Relaxed structures: CuGaTe2

Films of CuGaTe2 with (11-20) faces were cut to different thicknesses. Each has the bulk's composition, and bare surfaces. Indices refer to the conventional cell of the ordered crystal (R-3m). On the cubic axes of the simpler crystal in which Ga and Cu aren't told apart, (11-20) is of the type {110}. The in-plane lattice was held at the bulk's, and all atoms relaxed.

CuGaTe2 (R-3m), relaxed in PBE (GPAW):
{"group": "R-3m", "cell": {"a": 4.024, "c": 19.692}, "sites": [["Cu", "3a", 0, 0, 0], ["Ga", "3b", 0, 0, 0.5], ["Te", "6c", 0, 0, 0.2561]]}

CuGaTe2 (R-3m), relaxed in PBEsol (SIESTA):
{"group": "R-3m", "cell": {"a": 3.994, "c": 19.507}, "sites": [["Cu", "3a", 0, 0, 0], ["Ga", "3b", 0, 0, 0.5], ["Te", "6c", 0, 0, 0.2563]]}

The (11-20) surface of CuGaTe2 (R-3m), 4.0 Å film, relaxed in PBE (GPAW):
8
Lattice="6.9629 0.0108 0 -2.3362 6.5673 0 0 0 15.0153" pbc="T T F"
Te 1.843 1.313 5.805
Te 2.784 5.058 5.805
Cu 4.627 6.475 6.439
Ga 1.146 6.469 7.348
Ga 2.314 3.186 7.668
Cu 5.795 3.191 8.577
Te 3.952 1.774 9.21
Te 0.675 4.597 9.21

The (11-20) surface of CuGaTe2 (R-3m), 4.0 Å film, relaxed in PBEsol (SIESTA):
8
Lattice="6.9012 0.0076 0 -2.3184 6.5173 0 0 0 15.0153" pbc="T T F"
Te 1.672 1.278 5.916
Te 2.911 5.042 5.916
Cu 4.583 6.422 7.062
Ga 1.133 6.418 7.331
Ga 2.292 3.16 7.684
Cu 5.742 3.164 7.954
Te 4.07 1.783 9.1
Te 0.513 4.536 9.1

The (11-20) surface of CuGaTe2 (R-3m), 6.0 Å film, relaxed in PBE (GPAW):
12
Lattice="6.9629 0.0108 0 -2.3362 6.5673 0 0 0 17.0306" pbc="T T F"
Ga 1.146 6.469 6.331
Te 0.795 1.507 6.572
Te 3.832 4.864 6.572
Cu 5.795 3.191 6.962
Te 4.444 1.536 8.515
Ga 2.314 3.186 8.515
Te 0.183 4.835 8.515
Cu 4.627 6.475 8.515
Cu 5.795 3.191 10.069
Te 0.795 1.507 10.459
Te 3.832 4.864 10.459
Ga 1.146 6.469 10.7

The (11-20) surface of CuGaTe2 (R-3m), 6.0 Å film, relaxed in PBEsol (SIESTA):
12
Lattice="6.9012 0.0076 0 -2.3184 6.5173 0 0 0 17.0306" pbc="T T F"
Ga 1.133 6.418 6.241
Te 0.83 1.531 6.588
Te 3.754 4.788 6.588
Cu 5.742 3.164 7.081
Te 4.403 1.422 8.515
Ga 2.292 3.16 8.515
Te 0.181 4.898 8.515
Cu 4.583 6.422 8.515
Cu 5.742 3.164 9.949
Te 0.83 1.531 10.442
Te 3.754 4.788 10.442
Ga 1.133 6.418 10.789

The (11-20) surface of CuGaTe2 (R-3m), 8.1 Å film, relaxed in PBE (GPAW):
16
Lattice="6.9629 0.0108 0 -2.3362 6.5673 0 0 0 19.046" pbc="T T F"
Te 0.945 1.593 6.413
Te 3.682 4.779 6.413
Ga 1.146 6.469 6.694
Cu 5.795 3.191 6.899
Ga 2.314 3.186 8.184
Cu 4.627 6.475 8.229
Te 4.692 1.535 8.6
Te -0.065 4.837 8.6
Te 1.103 1.553 10.446
Te 3.524 4.818 10.446
Cu 5.795 3.191 10.817
Ga 1.146 6.469 10.862
Cu 4.627 6.475 12.147
Ga 2.314 3.186 12.352
Te 4.85 1.495 12.633
Te -0.223 4.876 12.633

The (11-20) surface of CuGaTe2 (R-3m), 8.1 Å film, relaxed in PBEsol (SIESTA):
16
Lattice="6.9012 0.0076 0 -2.3184 6.5173 0 0 0 19.046" pbc="T T F"
Te 0.948 1.549 6.422
Te 3.635 4.77 6.422
Ga 1.133 6.418 6.739
Cu 5.742 3.164 6.908
Ga 2.292 3.16 8.178
Cu 4.583 6.422 8.289
Te 4.654 1.535 8.641
Te -0.071 4.785 8.641
Te 1.088 1.526 10.405
Te 3.495 4.793 10.405
Cu 5.742 3.164 10.757
Ga 1.133 6.418 10.868
Cu 4.583 6.422 12.138
Ga 2.292 3.16 12.307
Te 4.794 1.512 12.624
Te -0.211 4.808 12.624
